Tetragonal PtZn3 from first principles

This crystal was built from PtAu3 (P4/mmm) by replacing Au by Zn.

Method
Structure relaxed by r2SCAN in our DFT code. Relaxed separately: the hybrid HSE06 (our DFT code).

Computing times, on virtual CPUs of a shared AMD EPYC server
Method | k-points | One run
r2SCAN (our DFT code) | 14×14×5 | 23 s on 1 CPU
TPSS (VASP) | 14×14×5 | not given
SCAN+rVV10 (VASP) | 14×14×5 | not given
HISS (our DFT code) | 11×11×4 | 40 s on 2 CPUs
HSE06 (our DFT code) | 11×11×4 | 40 s on 2 CPUs
One run is the wall time to compute the 4-atom cell from scratch, at fixed geometry with those k-points, plus any analysis of its bands, orbitals and charges, which differs between methods.

A machine-learned potential finds that this structure, once disturbed, distorts and gains at least 38 meV per atom. The plasma energy is the unscreened one, from the bands' slopes on the Fermi surface, which was sampled on a fine grid of its own, and not on the k-mesh. It is not the plasmon's energy, which is shifted by transitions between bands. Among metals that have been measured, Drude fits to optical data mostly come within 10% of such values for simple and noble metals. They are up to about 40% lower for transition metals and their compounds, and lower still for strongly correlated ones. The mean over directions is a root mean square. Spin-orbit coupling can matter with Pt: in tests on metals with 5d elements, it lowered the plasma energy by 5% typically and 17% at most. The product ρλ of resistivity and mean free path follows from the Fermi surface alone, which was sampled on a fine grid of its own, and not on the k-mesh. It assumes one mean free path λ for all electrons, and gives neither ρ nor λ by itself. The smaller it is, the less resistivity a thin film's or wire's surfaces add. As a guide to real films it is rough: among metals that have been measured, fits to resistivity against thickness match it for some, and are larger for most, at times tenfold. The mean over directions is a harmonic one. Spin-orbit coupling can matter with Pt: in tests on W and Pt, it raised ρλ by 10 to 25%. HSE06 tends to make a metal's bands too wide and its moments too large, so a GGA is often nearer to measurement.

Structure
data_PtZn3
_symmetry_space_group_name_H-M 'P4/mmm'
_symmetry_Int_Tables_number 123
_cell_length_a 2.852
_cell_length_b 2.852
_cell_length_c 7.062
_cell_angle_alpha 90
_cell_angle_beta 90
_cell_angle_gamma 90
loop_
_atom_site_label
_atom_site_fract_x
_atom_site_fract_y
_atom_site_fract_z
Pt1 0 0 0
Zn1 0 0 0.5
Zn2 0.5 0.5 0.2436

Stability
At 0 K, PBEsol in our DFT code finds no imaginary vibration at the zone centre, though the hybrid HISS in our DFT code finds almost no stiffness against one strain.

Properties
Property | r2SCAN | HSE06
Formation energy (eV/atom) | −0.275 | −0.335
Volume per atom (Å³) | 14.36 | 14.82
Drude plasma energy (mean over directions), in eV | 7.78 | n/a
Resistivity times mean free path, ρλ (mean over directions), in 10⁻¹⁶ Ω m² | 9.50 | n/a

It has no band gap in r2SCAN, and the states at the Fermi level are mainly Zn p and Pt d. It has none in HISS or HSE06 either. Local-orbital BLYP in the program SIESTA has no result, as it relaxes the parent to another structure.